Computed properties of Y2PdGe (Amm2)

The starting structure is a calculated one from the Open Quantum Materials Database.

Structure relaxed by r2SCAN in our DFT code. Relaxed separately: the hybrid HSE06 (our DFT code).

Computing times, on virtual CPUs of a shared AMD EPYC server
Method | k-points | One run
r2SCAN (our DFT code) | 9×11×11 | 88 s on 1 CPU
SCAN (VASP) | 9×11×11 | not given
OFR2 (VASP) | 9×11×11 | not given
HSE06 (our DFT code) | 7×9×9 | 61 s on 6 CPUs
PBEsol+DMFT (w2dynamics) | 10×8×10 | not given
One run is the wall time to compute the 4-atom cell from scratch, at fixed geometry with those k-points, plus any analysis of its bands, orbitals and charges, which differs between methods. DMFT's k-points and times are for primitive cells, which can have fewer atoms, and one run covers its bands and all the iterations of its loop.

The plasma energy is the unscreened one, from the bands' slopes on the Fermi surface, which was sampled on a fine grid of its own, and not on the k-mesh. It is not the plasmon's energy, which is shifted by transitions between bands. Among metals that have been measured, Drude fits to optical data mostly come within 10% of such values for simple and noble metals. They are up to about 40% lower for transition metals and their compounds, and lower still for strongly correlated ones. The mean over directions is a root mean square. The resistivity is only the part that phonons cause in a perfect, ordered crystal, by the Boltzmann equation with harmonic phonons and no thermal expansion. In tests, half of 74 compounds measured 1.1 to 2 times r2SCAN's value, or 1.2 to 2.1 times PBEsol's, in part from their defects. A quarter measured more, carbides often several times as much, and a few about a third less than was computed. The mean over directions is the inverse of the mean conductivity, and is near a polycrystal's value. HSE06 tends to make a metal's bands too wide and its moments too large, so a GGA is often nearer to measurement.

The crystal is orthorhombic (Amm2). Its primitive cell in POSCAR format:
Y2PdGe
1.0
4.2901 0 0
0 1.962 5.4316
0 -1.962 5.4316
Ge Y Pd
1 2 1
Direct
0.5 0.4422 0.4422
0 0.9982 0.9982
0.5 0.7219 0.7219
0 0.2802 0.2802

Method | Formation energy (eV/atom) | Volume per atom (Å³) | Resistivity from phonons at 300 K (mean over directions), in μΩ cm | Drude plasma energy (mean over directions), in eV
r2SCAN | −0.991 | 22.86 | 41.6 | 2.80
HSE06 | −1.053 | 22.90 | n/a | n/a

It has no band gap in r2SCAN. It has none in HSE06 either. Dynamical mean-field theory (PBEsol+DMFT in w2dynamics; U = 5.1 eV and J = 0.7 eV on Pd d) describes the paramagnet at 600 K. Such results depend on U and J. The paramagnet is a Fermi liquid. It has a mass enhancement of 1.0 and no large unscreened d moment.

At 0 K, r2SCAN finds no imaginary vibration in a supercell of 192 atoms.